Mg4AgCd3 (P4/mmm)

Mg4AgCd3 was built from Mg4AgSn3 (P4/mmm) by replacing Sn by Cd.

The geometry is from r2SCAN (our DFT code, 500 eV cutoff) under symmetry constraints. Values from the hybrid HSE06 (our DFT code), PBEsol (our DFT code) and the machine-learned potential PET-OMAD-S follow a separate relaxation.

Computing times, on virtual CPUs of a shared AMD EPYC server
Method | k-points | One run
r2SCAN (our DFT code) | 12×12×2 | 59 s on 1 CPU
PBEsol (our DFT code) | 12×12×2 | 37 s on 1 CPU
LAK (VASP) | 12×12×2 | not given
MS0 (VASP) | 12×12×2 | not given
HSE06 (our DFT code) | 10×10×2 | 68 s on 6 CPUs
PET-OMAD-S | n/a | under 1 s on 1 CPU
One run is the wall time to compute the 8-atom cell from scratch, at fixed geometry with those k-points, plus any analysis of its bands, orbitals and charges, which differs between methods.

r2SCAN: This metal's shear constants change too much with the k-mesh or smearing to give. HSE06 tends to make a metal's bands too wide and its moments too large, so a GGA is often nearer to measurement. The density of states is a broadened average over interpolated bands, and can be 20% or more from the value at the Fermi level itself.

data_Mg4AgCd3
_symmetry_space_group_name_H-M 'P4/mmm'
_symmetry_Int_Tables_number 123
_cell_length_a 3.279
_cell_length_b 3.279
_cell_length_c 15.037
_cell_angle_alpha 90
_cell_angle_beta 90
_cell_angle_gamma 90
loop_
_atom_site_label
_atom_site_fract_x
_atom_site_fract_y
_atom_site_fract_z
Mg1 0 0 0.1098
Mg2 0 0 0.3691
Ag1 0.5 0.5 0
Cd1 0.5 0.5 0.5
Cd2 0.5 0.5 0.2394

At 0 K, HSE06 finds almost no stiffness against one strain.

Property | Method and value
Formation energy (eV/atom) | r2SCAN gives −0.126, HSE06 gives −0.125, PBEsol gives −0.148, PET-OMAD-S gives −0.159
Volume per atom (Å³) | r2SCAN gives 20.21, HSE06 gives 20.69, PBEsol gives 19.84, PET-OMAD-S gives 19.71
Bulk modulus (GPa) | PET-OMAD-S gives 53
Density of states at E_F (states/eV per atom) | r2SCAN gives 0.30, HSE06 gives 0.29, PBEsol gives 0.32
Highest phonon at Γ (cm⁻¹) | HSE06 gives 213, PBEsol gives 225, PET-OMAD-S gives 244

It has no band gap in r2SCAN, and the states at the Fermi level are mainly Cd p and Mg p. It has none in HSE06 either.